Relaxed structures: BaBPO5

In BaBPO5, every Ba atom was replaced by Ca, Sr or Pb. Each began in the structure of BaBPO5, and the atoms and the lattice relaxed within its symmetry.

BaBPO5 (P3221), relaxed in r2SCAN (VASP):
{"group": "P3_221", "cell": {"a": 7.125, "c": 6.999}, "sites": [["B", "3a", 0, 0.0934, "1/3"], ["Ba", "3a", 0, 0.606, "1/3"], ["O", "3b", 0, 0.0407, "5/6"], ["O", "6c", 0.1394, 0.817, 0.7042], ["O", "6c", 0.1426, 0.572, 0.9662], ["P", "3b", 0, 0.6103, "5/6"]]}

BaBPO5 (P3221), relaxed in PBEsol (GPAW):
{"group": "P3_221", "cell": {"a": 7.134, "c": 6.985}, "sites": [["B", "3a", 0, 0.0944, "1/3"], ["Ba", "3a", 0, 0.608, "1/3"], ["O", "3b", 0, 0.0403, "5/6"], ["O", "6c", 0.1417, 0.8179, 0.7024], ["O", "6c", 0.1431, 0.5702, 0.9694], ["P", "3b", 0, 0.609, "5/6"]]}

BaBPO5 (P3221), relaxed in LDA (VASP):
{"group": "P3_221", "cell": {"a": 7.02, "c": 6.915}, "sites": [["B", "3a", 0, 0.0957, "1/3"], ["Ba", "3a", 0, 0.607, "1/3"], ["O", "3b", 0, 0.0408, "5/6"], ["O", "6c", 0.1428, 0.8163, 0.7034], ["O", "6c", 0.143, 0.5666, 0.9708], ["P", "3b", 0, 0.6058, "5/6"]]}

BaBPO5 (P3221), relaxed in mBEEF (VASP):
{"group": "P3_221", "cell": {"a": 7.168, "c": 7.016}, "sites": [["B", "3a", 0, 0.0926, "1/3"], ["Ba", "3a", 0, 0.6063, "1/3"], ["O", "3b", 0, 0.0395, "5/6"], ["O", "6c", 0.1368, 0.8176, 0.7038], ["O", "6c", 0.1423, 0.5755, 0.9636], ["P", "3b", 0, 0.6133, "5/6"]]}

CaBPO5 (P3221), unstable to distortion according to a learned potential, relaxed in PBEsol (GPAW):
{"group": "P3_221", "cell": {"a": 6.628, "c": 6.733}, "sites": [["B", "3a", 0, 0.1029, "1/3"], ["Ca", "3a", 0, 0.6023, "1/3"], ["O", "3b", 0, 0.0481, "5/6"], ["O", "6c", 0.1377, 0.5321, 0.9882], ["O", "6c", 0.1598, 0.8083, 0.7057], ["P", "3b", 0, 0.58, "5/6"]]}

CaBPO5 (P3221), unstable to distortion according to a learned potential, relaxed in LDA (VASP):
{"group": "P3_221", "cell": {"a": 6.534, "c": 6.653}, "sites": [["B", "3a", 0, 0.1041, "1/3"], ["Ca", "3a", 0, 0.6001, "1/3"], ["O", "3b", 0, 0.0494, "5/6"], ["O", "6c", 0.1362, 0.5291, 0.9906], ["O", "6c", 0.1614, 0.8076, 0.7074], ["P", "3b", 0, 0.5775, "5/6"]]}

CaBPO5 (P3221), unstable to distortion according to a learned potential, relaxed in mBEEF (VASP):
{"group": "P3_221", "cell": {"a": 6.673, "c": 6.748}, "sites": [["B", "3a", 0, 0.1017, "1/3"], ["Ca", "3a", 0, 0.6039, "1/3"], ["O", "3b", 0, 0.0463, "5/6"], ["O", "6c", 0.1363, 0.5382, 0.9827], ["O", "6c", 0.1551, 0.8085, 0.707], ["P", "3b", 0, 0.5854, "5/6"]]}

SrBPO5 (P3221), relaxed in r2SCAN (VASP):
{"group": "P3_221", "cell": {"a": 6.86, "c": 6.83}, "sites": [["B", "3a", 0, 0.0988, "1/3"], ["O", "3b", 0, 0.0446, "5/6"], ["O", "6c", 0.1377, 0.551, 0.9783], ["O", "6c", 0.1499, 0.8123, 0.7061], ["P", "3b", 0, 0.595, "5/6"], ["Sr", "3a", 0, 0.6058, "1/3"]]}

SrBPO5 (P3221), relaxed in PBEsol (GPAW):
{"group": "P3_221", "cell": {"a": 6.865, "c": 6.822}, "sites": [["B", "3a", 0, 0.0996, "1/3"], ["O", "3b", 0, 0.0444, "5/6"], ["O", "6c", 0.1385, 0.5492, 0.9813], ["O", "6c", 0.1518, 0.813, 0.7042], ["P", "3b", 0, 0.5936, "5/6"], ["Sr", "3a", 0, 0.6076, "1/3"]]}

SrBPO5 (P3221), relaxed in LDA (VASP):
{"group": "P3_221", "cell": {"a": 6.771, "c": 6.751}, "sites": [["B", "3a", 0, 0.1008, "1/3"], ["O", "3b", 0, 0.0452, "5/6"], ["O", "6c", 0.1374, 0.5463, 0.9831], ["O", "6c", 0.1531, 0.8121, 0.7056], ["P", "3b", 0, 0.5912, "5/6"], ["Sr", "3a", 0, 0.606, "1/3"]]}

SrBPO5 (P3221), relaxed in mBEEF (VASP):
{"group": "P3_221", "cell": {"a": 6.905, "c": 6.859}, "sites": [["B", "3a", 0, 0.0978, "1/3"], ["O", "3b", 0, 0.0428, "5/6"], ["O", "6c", 0.1382, 0.555, 0.9747], ["O", "6c", 0.1467, 0.8127, 0.7055], ["P", "3b", 0, 0.5983, "5/6"], ["Sr", "3a", 0, 0.6067, "1/3"]]}

PbBPO5 (P3221), relaxed in PBEsol (GPAW):
{"group": "P3_221", "cell": {"a": 6.924, "c": 6.864}, "sites": [["B", "3a", 0, 0.0994, "1/3"], ["O", "3b", 0, 0.0439, "5/6"], ["O", "6c", 0.1378, 0.5527, 0.9805], ["O", "6c", 0.1498, 0.8148, 0.7053], ["P", "3b", 0, 0.597, "5/6"], ["Pb", "3a", 0, 0.6128, "1/3"]]}

PbBPO5 (P3221), relaxed in LDA (VASP):
{"group": "P3_221", "cell": {"a": 6.836, "c": 6.806}, "sites": [["B", "3a", 0, 0.1001, "1/3"], ["O", "3b", 0, 0.0442, "5/6"], ["O", "6c", 0.1372, 0.5505, 0.9815], ["O", "6c", 0.1506, 0.814, 0.7067], ["P", "3b", 0, 0.5951, "5/6"], ["Pb", "3a", 0, 0.61, "1/3"]]}

PbBPO5 (P3221), relaxed in mBEEF (VASP):
{"group": "P3_221", "cell": {"a": 6.962, "c": 6.901}, "sites": [["B", "3a", 0, 0.0977, "1/3"], ["O", "3b", 0, 0.0425, "5/6"], ["O", "6c", 0.1378, 0.5585, 0.9737], ["O", "6c", 0.1444, 0.8144, 0.7063], ["P", "3b", 0, 0.6016, "5/6"], ["Pb", "3a", 0, 0.613, "1/3"]]}

SrBPO5 (P3221), held on the lattice of BaBPO5, relaxed in r2SCAN (VASP):
{"group": "P3_221", "cell": {"a": 7.124, "c": 7.0}, "sites": [["B", "3a", 0, 0.0957, "1/3"], ["O", "3b", 0, 0.0393, "5/6"], ["O", "6c", 0.1384, 0.5635, 0.9705], ["O", "6c", 0.1411, 0.8143, 0.7037], ["P", "3b", 0, 0.6052, "5/6"], ["Sr", "3a", 0, 0.6094, "1/3"]]}

SrBPO5 (P3221), held on the lattice of BaBPO5, relaxed in PBEsol (GPAW):
{"group": "P3_221", "cell": {"a": 7.134, "c": 6.986}, "sites": [["B", "3a", 0, 0.0967, "1/3"], ["O", "3b", 0, 0.0391, "5/6"], ["O", "6c", 0.1391, 0.5617, 0.9734], ["O", "6c", 0.1425, 0.8149, 0.7015], ["P", "3b", 0, 0.6039, "5/6"], ["Sr", "3a", 0, 0.6141, "1/3"]]}

SrBPO5 (P3221), held on the lattice of BaBPO5, relaxed in LDA (VASP):
{"group": "P3_221", "cell": {"a": 7.02, "c": 6.915}, "sites": [["B", "3a", 0, 0.0979, "1/3"], ["O", "3b", 0, 0.0393, "5/6"], ["O", "6c", 0.1391, 0.5576, 0.9747], ["O", "6c", 0.1441, 0.8132, 0.7027], ["P", "3b", 0, 0.6003, "5/6"], ["Sr", "3a", 0, 0.6095, "1/3"]]}

SrBPO5 (P3221), held on the lattice of BaBPO5, relaxed in mBEEF (VASP):
{"group": "P3_221", "cell": {"a": 7.17, "c": 7.016}, "sites": [["B", "3a", 0, 0.0948, "1/3"], ["O", "3b", 0, 0.0384, "5/6"], ["O", "6c", 0.1379, 0.5677, 0.9681], ["O", "6c", 0.1385, 0.8153, 0.7035], ["P", "3b", 0, 0.6088, "5/6"], ["Sr", "3a", 0, 0.6115, "1/3"]]}
